Relaxed structures: Cu6ZnGe

One point defect at a time was put into Cu6ZnGe: Cu vacancy (site 1 of 2); Cu vacancy (site 2 of 2); Zn-on-Cu antisite (site 2 of 2). The perfect cell has 24 atoms. Its lattice was held, and the atoms relaxed.

A neutral Cu vacancy (site 1 of 2) in Cu6ZnGe (P-6m2), 24-atom cell, relaxed in PBEsol (VASP):
23
Lattice="4.1817 2.5738 -4.458 4.1817 2.5738 4.458 4.1817 -5.1477 0" pbc="T T T"
Ge 4.182 0.004 -2.97
Cu 4.191 2.58 -2.978
Cu 2.095 0.007 -1.459
Cu 6.286 0.011 -1.481
Cu 10.442 0.004 -1.477
Zn 6.28 2.606 -1.526
Zn 6.266 -2.592 -1.438
Cu 4.198 -3.877 -0.727
Cu 4.189 -1.277 -0.728
Cu 8.363 -1.294 -0.747
Cu 4.173 1.285 -0.734
Cu 8.362 1.283 -0.746
Cu 2.087 -1.26 0.735
Cu 6.285 -1.277 0.742
Cu 10.441 -1.277 0.75
Cu 6.265 1.279 0.73
Cu 10.461 1.271 0.743
Ge 4.228 -2.6 1.454
Cu 4.166 0.006 1.464
Cu 8.365 -0.004 1.484
Ge 4.136 2.533 1.479
Zn 6.273 0.013 2.979
Cu 4.174 1.305 3.716

A neutral Cu vacancy (site 2 of 2) in Cu6ZnGe (P-6m2), 24-atom cell, relaxed in PBEsol (VASP):
23
Lattice="4.1817 2.5738 -4.458 4.1817 2.5738 4.458 4.1817 -5.1477 0" pbc="T T T"
Cu 6.273 -1.284 -3.713
Cu 4.183 2.568 -2.975
Ge 4.171 -0.046 -2.885
Zn 6.237 -2.556 -1.474
Cu 2.1 0.003 -1.454
Cu 6.259 -0.004 -1.466
Cu 10.455 0.001 -1.469
Zn 6.273 2.577 -1.484
Cu 8.349 -1.263 -0.787
Cu 4.197 1.256 -0.734
Cu 8.362 1.282 -0.747
Cu 8.378 3.835 -0.7
Cu 6.264 -3.86 0.72
Cu 2.105 -1.272 0.73
Cu 6.263 -1.258 0.73
Cu 10.454 -1.271 0.735
Cu 6.281 1.267 0.756
Ge 4.192 -2.521 1.403
Cu 4.166 -0.008 1.455
Cu 8.375 -0.012 1.464
Ge 4.182 2.565 1.481
Zn 6.308 0.019 2.981
Cu 8.352 -1.312 3.716

A neutral Zn-on-Cu antisite (site 2 of 2) in Cu6ZnGe (P-6m2), 24-atom cell, relaxed in PBEsol (VASP):
24
Lattice="4.1817 2.5738 -4.458 4.1817 2.5738 4.458 4.1817 -5.1477 0" pbc="T T T"
Cu 4.186 2.575 -2.991
Ge 8.368 -0.041 -2.905
Zn 6.295 -2.587 -1.495
Cu 2.094 0.002 -1.478
Cu 6.266 -0.001 -1.473
Cu 10.46 0 -1.464
Zn 6.273 2.574 -1.486
Cu 4.182 -3.855 -0.738
Zn 4.182 -1.266 -0.731
Cu 8.36 -1.291 -0.716
Cu 4.187 1.288 -0.749
Cu 8.359 1.272 -0.732
Cu 2.098 -1.276 0.736
Cu 6.27 -1.279 0.741
Cu 10.449 -1.268 0.732
Cu 2.096 1.272 0.733
Cu 6.268 1.271 0.735
Cu 10.454 1.273 0.735
Ge 8.359 2.611 1.417
Ge 8.363 -2.572 1.487
Cu 4.176 -0.005 1.49
Cu 8.363 0.008 1.488
Zn 6.25 -0.014 2.965
Cu 4.186 1.308 3.698
